Monoclinic Mg8TiSi3S16 from first principles

Mg8TiSi3S16 was built from Mg2SiO4 (Pnma) by replacing 25% of the Si by Ge in an ordered pattern, then replacing Ge by Ti, then replacing O by S.

Structure relaxed by r2SCAN in the program VASP. Also run on that structure: G0W0@r2SCAN (VASP).

Computing times, on virtual CPUs of a shared Intel Xeon server
Method | k-points | One run
r2SCAN (VASP) | 2×3×4 | not given
r2SCAN+rVV10 (VASP) | 2×3×4 | not given
B3PW91 (VASP) | 1×2×2 | not given
HSE06 (VASP) | 1×2×2 | not given
G0W0@r2SCAN (VASP) | 1×2×2 | not given
evGW0@r2SCAN (VASP) | 1×1×2 | not given
PBEsol+DMFT (w2dynamics) | 6×6×4 | 18 min on 16 CPUs
One run is the wall time to compute the 28-atom cell from scratch, at fixed geometry with those k-points, plus any analysis of its bands, orbitals and charges, which differs between methods. DMFT's k-points and times are for primitive cells, which can have fewer atoms, and one run covers its bands and all the iterations of its loop.

The G0W0@r2SCAN gap is rough, as its basis and k-mesh aren't fully converged. The formation energy's elemental references include the S8 molecule.

The crystal is monoclinic, Pm (No. 6), with a = 5.953 Å, b = 7.443 Å, c = 12.745 Å, β = 90.1°. Its sites are S 1a (0.759, 0, 0.4349), 1b (0.239, 1/2, 0.5656), 1b (0.263, 1/2, 0.0641), 1a (0.749, 0, 0.9267), 1a (0.221, 0, 0.0931), 1b (0.761, 1/2, 0.9066), 1b (0.739, 1/2, 0.4109), 1a (0.259, 0, 0.5916), 2c (0.246, 0.274, 0.3354), 2c (0.753, 0.226, 0.6649), 2c (0.754, 0.240, 0.1692), 2c (0.254, 0.274, 0.8334); Mg 2c (0.499, 0.250, 0.5005), 2c (0.999, 0.252, 0.9987), 1a (0.004, 0, 0.2701), 1b (0.994, 1/2, 0.7307), 1b (0.506, 1/2, 0.2345), 1a (0.493, 0, 0.7662); Ti 1a (0.597, 0, 0.0898); Si 1b (0.406, 1/2, 0.9099), 1b (0.093, 1/2, 0.4118), 1a (0.905, 0, 0.5890).

Band gap (eV): r2SCAN gives 2.38, G0W0@r2SCAN gives 4.05
Formation energy (eV/atom): r2SCAN gives −1.386
Volume per atom (Å³): r2SCAN gives 20.17
Harmonic-mean electron mass (m_e): r2SCAN gives 2.913

In r2SCAN the gap is indirect; the valence edge is mainly S p; the conduction edge is mainly Ti d. The self-consistent evGW0@r2SCAN in the program VASP gives a band gap of 4.45 eV. Dynamical mean-field theory (PBEsol+DMFT in w2dynamics; U = 4.6 eV and J = 0.57 eV on Ti d; a static U of 3 eV on S p) describes the paramagnet at 600 K. Such results depend on U and J, and a gap is typically 0.6 eV off. The paramagnet is an insulator, whose states are 1% Ti d just below the gap and 76% just above. It has a gap of about 2.5 eV and no large unscreened d moment.